Relaxed structures: Sr2TiNbO6

In Sr2TiNbO6, one Sr atom in 6 was replaced by K or Ba. All runs used one cell of 30 atoms, in which the atoms and the lattice relaxed.

K substituting for Sr in Sr2TiNbO6 (I4/m), 1 in 6, relaxed in r2SCAN (VASP):
{"group": "I-4", "cell": {"a": 5.61, "c": 23.851}, "sites": [["K", "2d", 0, 0.5, 0.75], ["Nb", "2a", 0, 0, 0], ["Nb", "4e", 0, 0, 0.3324], ["O", "4e", 0, 0, 0.0832], ["O", "4e", 0, 0, 0.2497], ["O", "4e", 0, 0, 0.4177], ["O", "8g", 0.2228, 0.7247, 0.5002], ["O", "8g", 0.2411, 0.7436, 0.1649], ["O", "8g", 0.2481, 0.7506, 0.8354], ["Sr", "2c", 0, 0.5, 0.25], ["Sr", "4f", 0, 0.5, 0.0847], ["Sr", "4f", 0, 0.5, 0.5856], ["Ti", "2b", 0, 0, 0.5], ["Ti", "4e", 0, 0, 0.1673]]}

K substituting for Sr in Sr2TiNbO6 (I4/m), 1 in 6, relaxed in PBEsol (VASP):
{"group": "I-4", "cell": {"a": 5.582, "c": 23.749}, "sites": [["K", "2b", 0, 0, 0.5], ["Nb", "2d", 0, 0.5, 0.75], ["Nb", "4f", 0, 0.5, 0.0825], ["O", "4f", 0, 0.5, 0.1677], ["O", "4f", 0, 0.5, 0.5004], ["O", "4f", 0, 0.5, 0.6667], ["O", "8g", 0.2185, 0.2208, 0.2502], ["O", "8g", 0.2386, 0.2416, 0.9149], ["O", "8g", 0.2457, 0.2486, 0.5855], ["Sr", "2a", 0, 0, 0], ["Sr", "4e", 0, 0, 0.1651], ["Sr", "4e", 0, 0, 0.3357], ["Ti", "2c", 0, 0.5, 0.25], ["Ti", "4f", 0, 0.5, 0.5828]]}

Ba substituting for Sr in Sr2TiNbO6 (I4/m), 1 in 6, relaxed in r2SCAN (VASP):
{"group": "I-4", "cell": {"a": 5.64, "c": 23.948}, "sites": [["Ba", "2b", 0, 0, 0.5], ["Nb", "2d", 0, 0.5, 0.75], ["Nb", "4f", 0, 0.5, 0.0842], ["O", "4f", 0, 0.5, 0.1677], ["O", "4f", 0, 0.5, 0.5002], ["O", "4f", 0, 0.5, 0.6667], ["O", "8g", 0.2294, 0.2317, 0.25], ["O", "8g", 0.2433, 0.2459, 0.9153], ["O", "8g", 0.2471, 0.2497, 0.5849], ["Sr", "2a", 0, 0, 0], ["Sr", "4e", 0, 0, 0.1664], ["Sr", "4e", 0, 0, 0.3329], ["Ti", "2c", 0, 0.5, 0.25], ["Ti", "4f", 0, 0.5, 0.5841]]}

Ba substituting for Sr in Sr2TiNbO6 (I4/m), 1 in 6, relaxed in PBEsol (VASP):
{"group": "I-4", "cell": {"a": 5.608, "c": 23.833}, "sites": [["Ba", "2d", 0, 0.5, 0.75], ["Nb", "2a", 0, 0, 0], ["Nb", "4e", 0, 0, 0.3341], ["O", "4e", 0, 0, 0.0834], ["O", "4e", 0, 0, 0.2497], ["O", "4e", 0, 0, 0.4177], ["O", "8g", 0.2246, 0.7272, 0.5], ["O", "8g", 0.2401, 0.7433, 0.1656], ["O", "8g", 0.2437, 0.7468, 0.8349], ["Sr", "2c", 0, 0.5, 0.25], ["Sr", "4f", 0, 0.5, 0.0838], ["Sr", "4f", 0, 0.5, 0.5831], ["Ti", "2b", 0, 0, 0.5], ["Ti", "4e", 0, 0, 0.166]]}
